Relaxed structures: LiNbO3

In LiNbO3, every Li atom was replaced by Na or K. Each began in the structure of LiNbO3, and the atoms and the lattice relaxed within its symmetry.

LiNbO3 (R3c), relaxed in AM05 (VASP):
{"group": "R3c", "cell": {"a": 5.148, "c": 13.842}, "sites": [["Li", "6a", 0, 0, 0.4995], ["Nb", "6a", 0, 0, 0.2172], ["O", "18b", 0.0489, 0.3433, 0.2813]]}

LiNbO3 (R3c), relaxed in TM (VASP):
{"group": "R3c", "cell": {"a": 5.122, "c": 13.926}, "sites": [["Li", "6a", 0, 0, 0.4975], ["Nb", "6a", 0, 0, 0.2813], ["O", "18b", 0.0117, 0.3741, 0.0535]]}

NaNbO3 (R3c), relaxed in r2SCAN (our DFT code):
{"group": "R3c", "cell": {"a": 5.488, "c": 13.77}, "sites": [["Na", "6a", 0, 0, 0.0198], ["Nb", "6a", 0, 0, 0.2802], ["O", "18b", 0.0033, 0.4322, 0.0465]]}

KNbO3 (R3m), relaxed in TM (VASP):
{"group": "R3m", "cell": {"a": 5.689, "c": 7.003}, "sites": [["K", "3a", 0, 0, 0.0687], ["Nb", "3a", 0, 0, 0.5543], ["O", "9b", 0.0016, 0.5008, 0.0852]]}
